Crystal record: K2La2Mn3O10 (I4/mmm)

The starting structure is that of K2La2Ti3O10 (I4/mmm), with Ti replaced by Mn.

Method
VASP relaxed the atoms and the lattice in PBE+U, with PBE PAW potentials (O, K_sv, Mn_pv, La), a 520 eV cutoff, Gaussian smearing of 0.05 eV, U = 3.9 eV on Mn d and 6×6×6 k-points along the computed cell's own vectors. r2SCAN was run once at that geometry, with no U, from the same starting spins. The spins are collinear and spin–orbit coupling is left out, so no moment has an orbital part. An atom's moment is the part within a sphere round it, so the atoms' moments needn't add up to the cell's. In a test, such moments on V to Ni lay typically 0.2 to 0.4 μB from measured ordered moments. In a test, a search of spin orders like the one below ended with antiparallel spins for three in four known antiferromagnets, and with parallel ones for seven in eight ferromagnets.

Computing times, on virtual CPUs of a shared Intel Xeon server
Method | k-points | Work | Runs | Total CPU time
PBE+U (VASP) | 6×6×6 | 1 cell of 17 atoms, relaxed | 6 | 6.1 h
r2SCAN (VASP) | 6×6×6 | 1 cell of 17 atoms, fixed geometry | 1 | 81 min
A total includes any relaxation, mostly from another method's geometry, and further runs for band edges, spin states, other properties or references, whose cells and meshes can differ.

In a metal, r2SCAN tends to overstate moments. The PBE+U formation energy is against the pure elements, each relaxed by the same method but with no U on Mn. It includes the fitted corrections of Wang et al. (2021) that the Materials Project uses: −0.687 eV for each O and −1.668 eV for each Mn. In a test on known compounds, such values lay typically 0.05 eV per atom from measured enthalpies, and over 0.18 in one case of ten. It doesn't show whether the crystal is stable against other compounds.

Structure
The crystal is tetragonal (I4/mmm). Its 17-atom cell in extended XYZ format, in Å:
17
Lattice="0 -3.8598 0 -3.8598 0 0 1.9299 -1.9299 -14.6804" pbc="T T T"
O 0 -3.86 -5.822
O -1.93 -1.93 -8.859
O 0 -1.93 -3.723
O -1.93 -3.86 -3.723
O -1.93 -3.86 -10.958
O 0 -1.93 -10.958
O 0 -3.86 -1.906
O -1.93 0 0
O 0 -1.93 0
O -1.93 -1.93 -12.774
K -1.93 -1.93 -6.05
K 0 -3.86 -8.63
Mn -1.93 -1.93 -10.619
Mn 0 -3.86 -4.061
Mn 0 0 0
La -1.93 -1.93 -2.04
La 0 -3.86 -12.641

Spin moments in μB, in the same order of atoms:
PBE+U: −0.08 −0.08 −0.09 −0.09 −0.09 −0.09 −0.04 −0.04 −0.04 −0.04 0.00 0.00 3.09 3.09 3.30 0.02 0.02
r2SCAN: 0.09 0.09 −0.01 −0.01 −0.01 −0.01 0.02 0.02 0.02 0.02 0.00 0.00 2.75 2.75 2.96 0.02 0.02

Results
Property | Method and value
Net spin moment of the 17-atom cell | PBE+U gives 9.00 μB, r2SCAN gives 9.00 μB
Formation energy | PBE+U gives −2.487 eV/atom
Volume | PBE+U gives 12.87 Å³ per atom

In PBE+U the state given has parallel spins, and no gap or one of under 0.1 eV. Its spins started with sizes of 5 μB on Mn. The crystal was first relaxed from a start with parallel spins, and two other patterns of signs were then tried at that geometry. The first state is the one given. The nearest other had antiparallel spins that don't cancel, with a net moment of 3.26 μB for this cell, and lay 2 meV per atom of Mn above it. So small a difference leaves the true order open. The relaxation kept the symmetry of the atoms and their starting spins. Any distortions of under 0.02 Å were then averaged out.